V5Al (C2/m)

This crystal was derived from Cr5Al (C2/m) by replacing Cr by V.

Our DFT code relaxed the cell in r2SCAN, with our DFT code's soft PAW datasets, plane waves to 500 eV, Gaussian smearing of 0.1 eV. That geometry also served for RPA@r2SCAN (VASP). A copy was also relaxed with the hybrid HSE06 (our DFT code) and PBEsol (our DFT code).

Computing times, on virtual CPUs of a shared AMD EPYC server
Method | k-points | One run
r2SCAN (our DFT code) | 13×13×7 | 1.8 min on 1 CPU
PBEsol (our DFT code) | 13×13×7 | 66 s on 1 CPU
SCAN (VASP) | 13×13×7 | not given
HSE06 (our DFT code) | 11×11×6 | 46 s on 8 CPUs
RPA@r2SCAN (VASP) | n/a | not given
One run is the wall time to compute the 6-atom cell from scratch, at fixed geometry with those k-points, plus any analysis of its bands, orbitals and charges, which differs between methods. The RPA's time for a cell covers about twenty starts of its program, on the primitive cell and several k-meshes, which count as one run.

The RPA's numerical error is about 5 meV per atom in a crystal with a clear gap and 15 in one without, or at times three times that, so it doesn't resolve smaller differences. HSE06 tends to make a metal's bands too wide and its moments too large, so a GGA is often nearer to measurement. The density of states is a broadened average over interpolated bands, and can be 20% or more from the value at the Fermi level itself.

Monoclinic, C2/m (No. 12), with a = 9.202 Å, b = 3.122 Å, c = 5.881 Å, β = 104.8°
Al 2c (0, 0, 1/2)
V 2a (0, 0, 0), 4i (0.320, 0, 0.679), 4i (0.338, 0, 0.161)

Formation energy (eV/atom): r2SCAN gives −0.103, HSE06 gives −0.143, PBEsol gives −0.072, RPA@r2SCAN gives −0.089
Volume per atom (Å³): r2SCAN gives 13.61, HSE06 gives 13.47, PBEsol gives 13.32
Bulk modulus (GPa): r2SCAN gives 174, HSE06 gives 187, PBEsol gives 176
Density of states at E_F (states/eV per atom): r2SCAN gives 1.21, HSE06 gives 0.66, PBEsol gives 1.27
Shear modulus (GPa): r2SCAN gives 48, HSE06 gives 54, PBEsol gives 50
Debye temperature from elasticity (K): r2SCAN gives 409, HSE06 gives 431, PBEsol gives 414
Highest phonon at Γ (cm⁻¹): PBEsol gives 356

It has no band gap in r2SCAN, and the states at the Fermi level are mainly V d. It has none in HSE06 either.

At 0 K, PBEsol finds no imaginary vibration at the zone centre.